Relaxed structures: Ba3Sb2O

In Ba3Sb2O, one Sb atom in 16 (site 2 of 2) was replaced by Te or Pb. All runs used one cell of 48 atoms, in which the atoms and the lattice relaxed.

Ba3Sb2O (Pbam), relaxed in r2SCAN:
{"group": "Pbam", "cell": {"a": 12.541, "b": 12.804, "c": 5.117}, "sites": [["Ba", "4g", 0.0306, 0.1722, 0], ["Ba", "4g", 0.1807, 0.5172, 0], ["Ba", "4h", 0.2441, 0.7396, 0.5], ["O", "4g", 0.2296, 0.1931, 0], ["Sb", "4h", 0.0119, 0.3883, 0.5], ["Sb", "4h", 0.1117, 0.9784, 0.5]]}

Ba3Sb2O (Pbam), relaxed in PBEsol:
{"group": "Pbam", "cell": {"a": 12.318, "b": 12.601, "c": 5.043}, "sites": [["Ba", "4g", 0.0285, 0.172, 0], ["Ba", "4g", 0.1807, 0.5143, 0], ["Ba", "4h", 0.2442, 0.7367, 0.5], ["O", "4g", 0.2295, 0.1914, 0], ["Sb", "4h", 0.014, 0.3874, 0.5], ["Sb", "4h", 0.1128, 0.9763, 0.5]]}

Ba3Sb2O (Pbam), relaxed in HSE06:
{"group": "Pbam", "cell": {"a": 12.534, "b": 12.819, "c": 5.091}, "sites": [["Ba", "4g", 0.032, 0.1709, 0], ["Ba", "4g", 0.1802, 0.5184, 0], ["Ba", "4h", 0.2435, 0.7401, 0.5], ["O", "4g", 0.2295, 0.1921, 0], ["Sb", "4h", 0.0117, 0.3887, 0.5], ["Sb", "4h", 0.1115, 0.9784, 0.5]]}

Te substituting for Sb (site 2 of 2) in Ba3Sb2O (Pbam), 1 in 16, relaxed in r2SCAN:
48
Lattice="0 0 10.201 12.6542 -0.0283 0 -0.0289 12.7621 0" pbc="T T T"
Ba 0.376 2.185 0.016
O 2.862 2.447 0.01
Ba 6.721 4.172 -0.001
Ba 10.353 6.14 0.001
O 3.414 8.848 0.001
Ba 12.2 10.559 0.029
Ba 8.581 12.519 0.002
Sb 11.089 0.205 2.55
Sb 6.402 1.421 2.55
Ba 3.23 3.084 2.55
Ba 9.54 3.279 2.55
Sb 0.128 4.962 2.55
Sb 4.905 6.11 2.55
Sb 7.712 6.626 2.55
Sb 12.5 7.803 2.55
Ba 3.112 9.434 2.55
Ba 9.384 9.661 2.55
Sb 6.221 11.314 2.55
Te 1.614 12.53 2.55
Ba 4.076 0.217 5.107
Ba 0.376 2.185 5.084
O 2.862 2.447 5.09
O 9.221 3.897 5.107
Ba 6.721 4.172 5.101
Ba 10.353 6.14 5.1
Ba 2.268 6.606 5.106
Ba 5.917 8.564 5.108
O 3.414 8.848 5.099
O 9.739 10.252 5.114
Ba 12.2 10.559 5.072
Ba 8.581 12.519 5.099
Sb 11.252 0.245 7.651
Sb 6.454 1.423 7.651
Ba 3.208 3.049 7.651
Ba 9.561 3.287 7.651
Sb 0.127 4.945 7.651
Sb 4.898 6.094 7.651
Sb 7.708 6.625 7.651
Sb 12.502 7.787 7.651
Ba 3.067 9.449 7.651
Ba 9.39 9.662 7.651
Sb 6.168 11.321 7.651
Sb 1.374 12.479 7.651
Ba 4.076 0.217 10.194
O 9.221 3.897 10.195
Ba 2.268 6.606 10.196
Ba 5.917 8.564 10.194
O 9.739 10.252 10.187

Te substituting for Sb (site 2 of 2) in Ba3Sb2O (Pbam), 1 in 16, relaxed in PBEsol:
48
Lattice="0 0 10.0444 12.433 -0.0336 0 -0.0342 12.5621 0" pbc="T T T"
Ba 0.343 2.152 0.014
O 2.807 2.393 0.009
Ba 6.576 4.103 0.001
Ba 10.17 6.068 0.001
O 3.355 8.691 0.003
Ba 12.011 10.391 0.03
Ba 8.427 12.351 0.001
Sb 10.911 0.204 2.511
Sb 6.298 1.407 2.511
Ba 3.164 3.015 2.511
Ba 9.372 3.242 2.511
Sb 0.146 4.876 2.511
Sb 4.804 5.996 2.511
Sb 7.591 6.53 2.511
Sb 12.251 7.687 2.511
Ba 3.05 9.262 2.511
Ba 9.218 9.527 2.511
Sb 6.093 11.124 2.511
Te 1.564 12.326 2.511
Ba 4 0.182 5.029
Ba 0.343 2.152 5.009
O 2.807 2.393 5.013
O 9.056 3.843 5.025
Ba 6.576 4.103 5.021
Ba 10.17 6.068 5.021
Ba 2.225 6.47 5.028
Ba 5.837 8.425 5.027
O 3.355 8.691 5.02
O 9.567 10.107 5.034
Ba 12.011 10.391 4.992
Ba 8.427 12.351 5.021
Sb 11.043 0.256 7.533
Sb 6.351 1.41 7.533
Ba 3.147 2.973 7.533
Ba 9.387 3.256 7.533
Sb 0.141 4.858 7.533
Sb 4.798 5.976 7.533
Sb 7.588 6.534 7.533
Sb 12.262 7.673 7.533
Ba 3.016 9.272 7.533
Ba 9.224 9.534 7.533
Sb 6.043 11.129 7.533
Sb 1.361 12.26 7.533
Ba 4 0.182 10.037
O 9.056 3.843 10.041
Ba 2.225 6.47 10.039
Ba 5.837 8.425 10.04
O 9.567 10.107 10.033

Te substituting for Sb (site 2 of 2) in Ba3Sb2O (Pbam), 1 in 16, relaxed in HSE06:
48
Lattice="0 0 10.1518 12.6463 -0.0229 0 -0.0234 12.7715 0" pbc="T T T"
Ba 0.394 2.174 0.014
O 2.861 2.433 0.013
Ba 6.737 4.192 0
Ba 10.355 6.135 0.002
O 3.415 8.843 0.001
Ba 12.181 10.584 0.025
Ba 8.573 12.521 0.004
Sb 11.094 0.214 2.538
Sb 6.415 1.42 2.538
Ba 3.241 3.084 2.538
Ba 9.548 3.281 2.538
Sb 0.133 4.971 2.538
Sb 4.907 6.114 2.538
Sb 7.706 6.639 2.538
Sb 12.492 7.809 2.538
Ba 3.104 9.45 2.538
Ba 9.374 9.678 2.538
Sb 6.209 11.329 2.538
Te 1.607 12.533 2.538
Ba 4.082 0.23 5.078
Ba 0.394 2.174 5.062
O 2.861 2.433 5.063
O 9.217 3.917 5.082
Ba 6.737 4.192 5.076
Ba 10.355 6.135 5.074
Ba 2.263 6.625 5.08
Ba 5.897 8.559 5.083
O 3.415 8.843 5.075
O 9.738 10.282 5.09
Ba 12.181 10.584 5.051
Ba 8.573 12.521 5.072
Sb 11.249 0.252 7.614
Sb 6.453 1.423 7.614
Ba 3.217 3.053 7.614
Ba 9.563 3.29 7.614
Sb 0.13 4.952 7.614
Sb 4.901 6.098 7.614
Sb 7.702 6.635 7.614
Sb 12.496 7.791 7.614
Ba 3.061 9.462 7.614
Ba 9.378 9.672 7.614
Sb 6.165 11.336 7.614
Sb 1.376 12.49 7.614
Ba 4.082 0.23 10.15
O 9.217 3.917 10.146
Ba 2.263 6.625 10.148
Ba 5.897 8.559 10.145
O 9.738 10.282 10.138

Pb substituting for Sb (site 2 of 2) in Ba3Sb2O (Pbam), 1 in 16, relaxed in r2SCAN:
48
Lattice="0 0 10.1619 12.6082 -0.0069 0 -0.0071 12.8957 0" pbc="T T T"
Ba 4.063 0.272 0.002
Ba 0.384 2.268 0.009
Ba 6.7 4.241 0.002
Ba 10.33 6.209 0.01
Ba 2.282 6.671 0.005
Ba 8.563 12.651 0.019
Sb 11.163 0.277 2.54
Sb 6.41 1.451 2.54
Ba 3.217 3.122 2.54
Ba 9.521 3.33 2.54
Sb 0.119 5.003 2.54
Sb 4.91 6.159 2.54
Sb 7.709 6.737 2.54
Sb 12.506 7.886 2.54
Ba 3.108 9.527 2.54
Ba 9.387 9.792 2.54
Sb 6.172 11.468 2.54
Pb 1.389 12.559 2.54
Ba 4.063 0.272 5.079
Ba 0.384 2.268 5.072
O 2.881 2.506 5.091
O 9.195 3.961 5.086
Ba 6.7 4.241 5.079
Ba 10.33 6.209 5.071
Ba 2.282 6.671 5.076
Ba 5.917 8.654 5.085
O 3.426 8.907 5.095
O 9.694 10.392 5.088
Ba 12.188 10.604 5.098
Ba 8.563 12.651 5.062
Sb 11.212 0.271 7.621
Sb 6.439 1.438 7.621
Ba 3.228 3.122 7.621
Ba 9.532 3.34 7.621
Sb 0.135 5.012 7.621
Sb 4.907 6.165 7.621
Sb 7.711 6.716 7.621
Sb 12.454 7.87 7.621
Ba 3.073 9.547 7.621
Ba 9.348 9.782 7.621
Sb 6.15 11.465 7.621
Sb 1.379 12.62 7.621
O 3.426 8.907 10.147
Ba 12.188 10.604 10.145
O 2.881 2.506 10.152
O 9.195 3.961 10.157
Ba 5.917 8.654 10.158
O 9.694 10.392 10.155

Pb substituting for Sb (site 2 of 2) in Ba3Sb2O (Pbam), 1 in 16, relaxed in PBEsol:
48
Lattice="0 0 10.011 12.3905 -0.0115 0 -0.0118 12.6963 0" pbc="T T T"
Ba 3.996 0.23 0.001
Ba 0.34 2.235 0.004
Ba 6.557 4.177 0.002
Ba 10.155 6.145 0.014
Ba 2.239 6.538 0.009
Ba 8.408 12.482 0.018
Sb 10.953 0.303 2.503
Sb 6.309 1.445 2.503
Ba 3.148 3.038 2.503
Ba 9.348 3.312 2.503
Sb 0.128 4.915 2.503
Sb 4.807 6.034 2.503
Sb 7.581 6.661 2.503
Sb 12.295 7.787 2.503
Ba 3.074 9.357 2.503
Ba 9.245 9.664 2.503
Sb 6.063 11.278 2.503
Pb 1.348 12.309 2.503
Ba 3.996 0.23 5.004
Ba 0.34 2.235 5.002
O 2.816 2.434 5.009
O 9.033 3.923 5.011
Ba 6.557 4.177 5.004
Ba 10.155 6.145 4.991
Ba 2.239 6.538 4.997
Ba 5.843 8.518 5.012
O 3.373 8.753 5.02
O 9.529 10.247 5.014
Ba 12.001 10.427 5.041
Ba 8.408 12.482 4.987
Sb 11.004 0.284 7.508
Sb 6.342 1.427 7.508
Ba 3.162 3.037 7.508
Ba 9.361 3.319 7.508
Sb 0.153 4.923 7.508
Sb 4.803 6.044 7.508
Sb 7.588 6.628 7.508
Sb 12.211 7.752 7.508
Ba 3.021 9.368 7.508
Ba 9.184 9.654 7.508
Sb 6.022 11.275 7.508
Sb 1.364 12.406 7.508
O 2.816 2.434 10.007
O 9.033 3.923 10.006
Ba 5.843 8.518 10.005
O 3.373 8.753 9.996
O 9.529 10.247 10.002
Ba 12.001 10.427 9.976

Pb substituting for Sb (site 2 of 2) in Ba3Sb2O (Pbam), 1 in 16, relaxed in HSE06:
48
Lattice="0 0 10.1378 12.5942 -0.0076 0 -0.0079 12.8829 0" pbc="T T T"
Ba 0.4 2.249 0
Ba 6.71 4.247 0
Ba 10.325 6.189 0.008
Ba 2.271 6.674 0.001
Ba 8.548 12.633 0.018
Sb 11.162 0.275 2.534
Sb 6.406 1.446 2.534
Ba 3.221 3.119 2.534
Ba 9.518 3.322 2.534
Sb 0.125 5.005 2.534
Sb 4.909 6.154 2.534
Sb 7.699 6.724 2.534
Sb 12.478 7.873 2.534
Ba 3.095 9.512 2.534
Ba 9.362 9.785 2.534
Sb 6.154 11.461 2.534
Pb 1.392 12.55 2.534
Ba 4.062 0.279 5.072
Ba 0.4 2.249 5.069
O 2.878 2.492 5.079
O 9.184 3.966 5.073
Ba 6.71 4.247 5.068
Ba 10.325 6.189 5.061
Ba 2.271 6.674 5.068
Ba 5.892 8.631 5.075
O 3.423 8.884 5.083
O 9.681 10.397 5.075
Ba 12.156 10.613 5.092
Ba 8.548 12.633 5.051
Sb 11.202 0.271 7.603
Sb 6.44 1.432 7.603
Ba 3.233 3.119 7.603
Ba 9.528 3.334 7.603
Sb 0.139 5.013 7.603
Sb 4.905 6.158 7.603
Sb 7.701 6.708 7.603
Sb 12.436 7.861 7.603
Ba 3.063 9.539 7.603
Ba 9.327 9.775 7.603
Sb 6.139 11.456 7.603
Sb 1.378 12.605 7.603
Ba 4.062 0.279 10.134
O 2.878 2.492 10.128
O 9.184 3.966 10.134
Ba 5.892 8.631 10.132
O 3.423 8.884 10.124
O 9.681 10.397 10.132
Ba 12.156 10.613 10.114
